Computed properties of Cs2RbRuF6 (I4/m)

The starting structure is a calculated one from the Open Quantum Materials Database.

How was it computed?
The geometry is from PBEsol (Quantum ESPRESSO, 45 Ry cutoff) under symmetry constraints. Values from the machine-learned potential PET-OMat-S follow a separate relaxation.

Computing times, on virtual CPUs of a shared Intel Xeon server
Method | k-points | One run
PBEsol (Quantum ESPRESSO) | 6×6×6 | 3.6 min on 8 CPUs
r2SCAN (VASP) | 6×6×6 | not given
v2-sregTM (VASP) | 6×6×6 | not given
HSE06 (VASP) | 6×6×6 | not given
PET-OMat-S | n/a | under 1 s on 1 CPU
One run is the wall time to compute the 10-atom cell from scratch, at fixed geometry with those k-points, plus any analysis of its bands, orbitals and charges, which differs between methods. HSE06 (VASP) takes its exact exchange from every second k-point along each axis.

PBEsol often misses the gap of magnetic compounds like this one. The density of states is a broadened average over interpolated bands, and can be 20% or more from the value at the Fermi level itself. The spins were started parallel, and another order may lie lower.

What does the calculation predict?
Formation energy (eV/atom): PBEsol gives −2.364
Spin moment per atom (μB): PBEsol gives 0.10
Volume per atom (Å³): PBEsol gives 19.60, PET-OMat-S gives 20.94
Bulk modulus (GPa): PET-OMat-S gives 33
Density of states at E_F (states/eV per atom): PBEsol gives 0.82

It has no band gap in PBEsol, and the states at the Fermi level are mainly Ru d. PBEsol+DMFT in the program w2dynamics has no result, as its self-consistent loop didn't settle.

What is known of its stability?
At 0 K, PET-OMat-S finds a vibration that is very soft or unstable.

Where are the atoms?
The crystal is tetragonal, I4/m (No. 87), with a = 6.505 Å, c = 9.263 Å. Its sites are F 4e (0, 0, 0.284), 8h (0.258, 0.312, 0); Rb 2a (0, 0, 0); Ru 2b (0, 0, 1/2); Cs 4d (0, 1/2, 1/4).